Monoclinic Ca2CuCo2O5 from first principles

The starting structure is that of Sr2Cu3O5 (Immm), with the Cu on one of its sites replaced by Co, and Sr replaced by Ca.

Method
VASP relaxed the atoms and the lattice in PBE+U, with PBE PAW potentials (O, Ca_pv, Co, Cu), a 520 eV cutoff, Gaussian smearing of 0.05 eV, U = 3.32 eV on Co d and 7×7×7 k-points along the computed cell's own vectors. r2SCAN was run once at that geometry, with no U, from the same starting spins. The spins are collinear and spin–orbit coupling is left out, so no moment has an orbital part. An atom's moment is the part within a sphere round it, so the atoms' moments needn't add up to the cell's. In a test, such moments on V to Ni lay typically 0.2 to 0.4 μB from measured ordered moments. In a test, a search of spin orders like the one below ended with antiparallel spins for three in four known antiferromagnets, and with parallel ones for seven in eight ferromagnets.

Computing times, on virtual CPUs of a shared server
Method | k-points | Work | Runs | Total CPU time
PBE+U (VASP) | 7×7×7 | 1 cell of 10 atoms, relaxed | 39 | 24 h
r2SCAN (VASP) | 7×7×7 | 1 cell of 10 atoms, fixed geometry | 1 | 1.7 h
A total includes any relaxation, mostly from another method's geometry, and further runs for band edges, spin states, other properties or references, whose cells and meshes can differ.

In a metal, r2SCAN tends to overstate moments. The PBE+U formation energy is against the pure elements, each relaxed by the same method but with no U on Co. It includes the fitted corrections of Wang et al. (2021) that the Materials Project uses: −0.687 eV for each O and −1.638 eV for each Co. In a test on known compounds, such values lay typically 0.05 eV per atom from measured enthalpies, and over 0.18 in one case of ten. It doesn't show whether the crystal is stable against other compounds.

Results
Net spin moment of the 10-atom cell: PBE+U gives 5.86 μB, r2SCAN gives 6.06 μB
Formation energy: PBE+U gives −1.984 eV/atom
Volume: PBE+U gives 11.97 Å³ per atom

In PBE+U the state given has parallel spins, and no gap or one of under 0.1 eV. Its spins started with sizes of 4 μB on Co and 1 μB on Cu. The crystal was first relaxed from a start with parallel spins, and two other patterns of signs were then tried at that geometry. The first state was taken further. The nearest other had antiparallel spins that cancel, and lay 452 meV per atom of Co above it. An order that wasn't tried may lie lower. While the symmetry was kept, the lowest of these states had partly filled d levels and no gap. So it was relaxed again with no symmetry, which lets the d orbitals fill otherwise. That lowered it by 23 meV per atom, and gave the structure and values here. The orders weren't compared again. Any distortions of under 0.02 Å were then averaged out. The crystal started in the space group Immm and ended in C2. That change may belong to this one state at 0 K, and need not be seen in a sample.

Structure
The crystal is monoclinic, C2 (No. 5), with a = 17.198 Å, b = 4.277 Å, c = 3.304 Å, β = 100.0°. These and the sites are of the conventional cell, and the computed one has 10 atoms.

Element | Site | Position | Spin moment in PBE+U (μB) | Spin moment in r2SCAN (μB)
O | 4c | 0.1036, 0.0079, 0.8683 | 0.05 | 0.09
O | 2a | 0, 0.5046, 0 | −0.02 | 0.02
O | 4c | 0.2130, 0.5108, 0.2356 | 0.15 | 0.20
Ca | 4c | 0.3982, 0.0021, 0.4004 | 0.01 | 0.00
Co | 4c | 0.2103, 0.9907, 0.2080 | 2.68 | 2.63
Cu | 2a | 0, 0.0025, 0 | −0.04 | 0.07